Relaxed structures: Al3BP3As

Films of Al3BP3As were cut with (010) or (100) faces. Each has the bulk's composition, and bare surfaces. Indices refer to the conventional cell of the ordered crystal (Pmm2). On the tetragonal axes of the simpler crystal in which P and As aren't told apart, (010) is of the type {100} and (100) is of the type {100}. The in-plane lattice was held at the bulk's, and all atoms relaxed.

Al3BP3As (Pmm2), relaxed in HSE06 (VASP):
{"group": "Pmm2", "cell": {"a": 3.696, "b": 3.708, "c": 21.748}, "sites": [["Al", "1a", 0, 0, 0.2558], ["Al", "1a", 0, 0, 0.4859], ["Al", "1a", 0, 0, 0.7475], ["Al", "1d", 0.5, 0.5, 0.1253], ["Al", "1d", 0.5, 0.5, 0.6166], ["Al", "1d", 0.5, 0.5, 0.8869], ["As", "1b", 0, 0.5, 0.9578], ["As", "1c", 0.5, 0, 0.8174], ["B", "1a", 0, 0, 0.0106], ["B", "1d", 0.5, 0.5, 0.371], ["P", "1b", 0, 0.5, 0.1907], ["P", "1b", 0, 0.5, 0.4198], ["P", "1b", 0, 0.5, 0.6822], ["P", "1c", 0.5, 0, 0.0591], ["P", "1c", 0.5, 0, 0.3222], ["P", "1c", 0.5, 0, 0.5513]]}

Al3BP3As (Pmm2), relaxed in PBEsol (Quantum ESPRESSO):
{"group": "Pmm2", "cell": {"a": 3.693, "b": 3.706, "c": 21.747}, "sites": [["Al", "1a", 0, 0, 0.2561], ["Al", "1a", 0, 0, 0.4854], ["Al", "1a", 0, 0, 0.7472], ["Al", "1d", 0.5, 0.5, 0.1255], ["Al", "1d", 0.5, 0.5, 0.6162], ["Al", "1d", 0.5, 0.5, 0.8872], ["As", "1b", 0, 0.5, 0.9585], ["As", "1c", 0.5, 0, 0.8175], ["B", "1a", 0, 0, 0.0112], ["B", "1d", 0.5, 0.5, 0.3708], ["P", "1b", 0, 0.5, 0.1909], ["P", "1b", 0, 0.5, 0.4191], ["P", "1b", 0, 0.5, 0.6819], ["P", "1c", 0.5, 0, 0.0591], ["P", "1c", 0.5, 0, 0.3226], ["P", "1c", 0.5, 0, 0.5509]]}

The (010) surface of Al3BP3As (Pmm2), 9.3 Å film, relaxed in HSE06 (VASP):
40
Lattice="3.6962 0 0 0 21.748 0 0 0 20.4193" pbc="T T F"
P 0 6.869 6.168
P 0 17.519 6.272
P 0 12.779 6.449
As 0 0.78 6.47
Al 1.848 8.041 6.806
Al 1.848 2.166 6.908
Al 1.848 18.711 6.903
B 1.848 13.517 7.137
Al 0 5.671 8.2
As 1.848 4.127 8.261
P 1.848 9.832 8.279
Al 0 11.272 8.259
Al 0 16.296 8.285
P 1.848 20.539 8.363
B 0 21.6 8.403
P 1.848 14.848 8.536
As 0 1.007 10.21
Al 1.848 2.614 10.21
P 0 6.979 10.21
Al 1.848 8.445 10.21
P 0 12.627 10.21
B 1.848 13.729 10.21
P 0 17.657 10.21
Al 1.848 19.078 10.21
P 1.848 14.848 11.883
B 0 21.6 12.016
P 1.848 9.832 12.141
Al 0 16.296 12.134
P 1.848 20.539 12.056
As 1.848 4.127 12.158
Al 0 5.671 12.219
Al 0 11.272 12.16
B 1.848 13.517 13.283
Al 1.848 2.166 13.512
Al 1.848 18.711 13.516
Al 1.848 8.041 13.613
As 0 0.78 13.949
P 0 12.779 13.971
P 0 17.519 14.148
P 0 6.869 14.251

The (010) surface of Al3BP3As (Pmm2), 9.3 Å film, relaxed in PBEsol (Quantum ESPRESSO):
40
Lattice="3.6931 0 0 0 21.7473 0 0 0 20.4193" pbc="T T F"
P 0 6.865 6.156
P 0 17.5 6.259
P 0 12.794 6.434
As 0 0.749 6.468
Al 1.847 8.04 6.832
Al 1.847 2.152 6.935
Al 1.847 18.681 6.935
B 1.847 13.51 7.133
Al 0 5.702 8.203
As 1.847 4.139 8.258
P 1.847 9.854 8.277
Al 0 11.303 8.254
Al 0 16.283 8.281
P 1.847 20.538 8.367
B 0 21.588 8.407
P 1.847 14.837 8.533
As 0 0.996 10.21
Al 1.847 2.627 10.21
P 0 6.999 10.21
Al 1.847 8.476 10.21
P 0 12.644 10.21
B 1.847 13.731 10.21
P 0 17.643 10.21
Al 1.847 19.064 10.21
P 1.847 14.837 11.887
B 0 21.588 12.012
P 1.847 9.854 12.143
Al 0 16.283 12.139
P 1.847 20.538 12.053
As 1.847 4.139 12.161
Al 0 5.702 12.217
Al 0 11.303 12.165
B 1.847 13.51 13.286
Al 1.847 2.152 13.484
Al 1.847 18.681 13.484
Al 1.847 8.04 13.587
As 0 0.749 13.951
P 0 12.794 13.985
P 0 17.5 14.16
P 0 6.865 14.264

The (010) surface of Al3BP3As (Pmm2), 9.3 Å film, relaxed in r2SCAN (VASP):
40
Lattice="3.7066 0 0 0 21.7341 0 0 0 20.4193" pbc="T T F"
P 0 6.866 6.172
P 0 17.508 6.272
As 0 0.79 6.454
P 0 12.765 6.451
Al 1.853 8.035 6.797
Al 1.853 2.173 6.887
Al 1.853 18.697 6.887
B 1.853 13.511 7.133
Al 0 5.664 8.199
As 1.853 4.123 8.258
P 1.853 9.822 8.276
Al 0 11.256 8.257
Al 0 16.288 8.286
P 1.853 20.519 8.356
B 0 21.589 8.394
P 1.853 14.844 8.53
As 0 1.015 10.21
Al 1.853 2.614 10.21
P 0 6.973 10.21
Al 1.853 8.434 10.21
P 0 12.607 10.21
B 1.853 13.721 10.21
P 0 17.65 10.21
Al 1.853 19.065 10.21
P 1.853 14.844 11.89
B 0 21.589 12.026
P 1.853 9.822 12.143
Al 0 16.288 12.134
P 1.853 20.519 12.064
As 1.853 4.123 12.162
Al 0 5.664 12.22
Al 0 11.256 12.162
B 1.853 13.511 13.287
Al 1.853 2.173 13.532
Al 1.853 18.697 13.532
Al 1.853 8.035 13.623
As 0 0.79 13.965
P 0 12.765 13.968
P 0 17.508 14.147
P 0 6.866 14.247

The (100) surface of Al3BP3As (Pmm2), 9.2 Å film, relaxed in HSE06 (VASP):
40
Lattice="21.748 0 0 0 3.7078 0 0 0 20.3942" pbc="T T F"
As 4.007 0 6.021
P 9.902 0 6.215
P 14.503 0 6.466
P 20.619 0 6.668
Al 2.75 1.854 6.775
Al 8.71 1.854 6.827
Al 19.348 1.854 7.009
B 13.759 1.854 7.146
Al 5.37 0 8.068
P 6.813 1.854 8.183
Al 10.98 0 8.31
Al 16.022 0 8.271
P 17.454 1.854 8.306
As 0.944 1.854 8.378
B 21.519 0 8.47
P 12.424 1.854 8.544
As 4.113 0 10.197
P 9.537 0 10.197
P 14.651 0 10.197
P 20.453 0 10.197
Al 2.58 1.854 10.197
Al 8.086 1.854 10.197
B 13.557 1.854 10.197
Al 18.928 1.854 10.197
B 21.519 0 11.924
P 12.424 1.854 11.85
As 0.944 1.854 12.016
Al 10.98 0 12.084
Al 16.022 0 12.123
P 17.454 1.854 12.088
P 6.813 1.854 12.211
Al 5.37 0 12.326
B 13.759 1.854 13.248
Al 19.348 1.854 13.386
Al 2.75 1.854 13.619
Al 8.71 1.854 13.568
P 20.619 0 13.726
P 14.503 0 13.928
P 9.902 0 14.179
As 4.007 0 14.373

The (100) surface of Al3BP3As (Pmm2), 9.2 Å film, relaxed in PBEsol (Quantum ESPRESSO):
40
Lattice="21.7473 0 0 0 3.7063 0 0 0 20.3942" pbc="T T F"
As 4.01 0 6.011
P 9.931 0 6.203
P 14.485 0 6.467
P 20.636 0 6.672
Al 2.762 1.853 6.81
Al 8.742 1.853 6.855
Al 19.354 1.853 7.038
B 13.756 1.853 7.154
Al 5.371 0 8.059
P 6.816 1.853 8.177
Al 10.976 0 8.316
Al 16.002 0 8.274
P 17.435 1.853 8.305
As 0.929 1.853 8.388
B 21.506 0 8.481
P 12.421 1.853 8.549
As 4.131 0 10.197
P 9.53 0 10.197
P 14.634 0 10.197
P 20.443 0 10.197
Al 2.59 1.853 10.197
Al 8.076 1.853 10.197
B 13.555 1.853 10.197
Al 18.91 1.853 10.197
P 12.421 1.853 11.845
B 21.506 0 11.913
As 0.929 1.853 12.006
Al 10.976 0 12.078
Al 16.002 0 12.12
P 17.435 1.853 12.089
P 6.816 1.853 12.217
Al 5.371 0 12.335
B 13.756 1.853 13.24
Al 19.354 1.853 13.356
Al 8.742 1.853 13.539
Al 2.762 1.853 13.584
P 20.636 0 13.722
P 14.485 0 13.928
P 9.931 0 14.191
As 4.01 0 14.383

The (100) surface of Al3BP3As (Pmm2), 9.2 Å film, relaxed in r2SCAN (VASP):
40
Lattice="21.7341 0 0 0 3.7175 0 0 0 20.3942" pbc="T T F"
As 4.01 0 6.021
P 9.891 0 6.217
P 14.498 0 6.468
P 20.596 0 6.658
Al 2.752 1.859 6.757
Al 8.702 1.859 6.815
Al 19.331 1.859 6.994
B 13.747 1.859 7.142
Al 5.37 0 8.07
P 6.81 1.859 8.18
Al 10.969 0 8.31
Al 16.018 0 8.269
P 17.444 1.859 8.304
As 0.954 1.859 8.371
B 21.501 0 8.462
P 12.409 1.859 8.538
As 4.111 0 10.197
P 9.528 0 10.197
P 14.651 0 10.197
P 20.435 0 10.197
Al 2.583 1.859 10.197
Al 8.083 1.859 10.197
B 13.545 1.859 10.197
Al 18.915 1.859 10.197
B 21.501 0 11.932
P 12.409 1.859 11.857
As 0.954 1.859 12.023
Al 10.969 0 12.085
Al 16.018 0 12.126
P 17.444 1.859 12.09
P 6.81 1.859 12.214
Al 5.37 0 12.324
B 13.747 1.859 13.252
Al 19.331 1.859 13.401
Al 2.752 1.859 13.637
Al 8.702 1.859 13.579
P 20.596 0 13.736
P 14.498 0 13.926
P 9.891 0 14.177
As 4.01 0 14.373
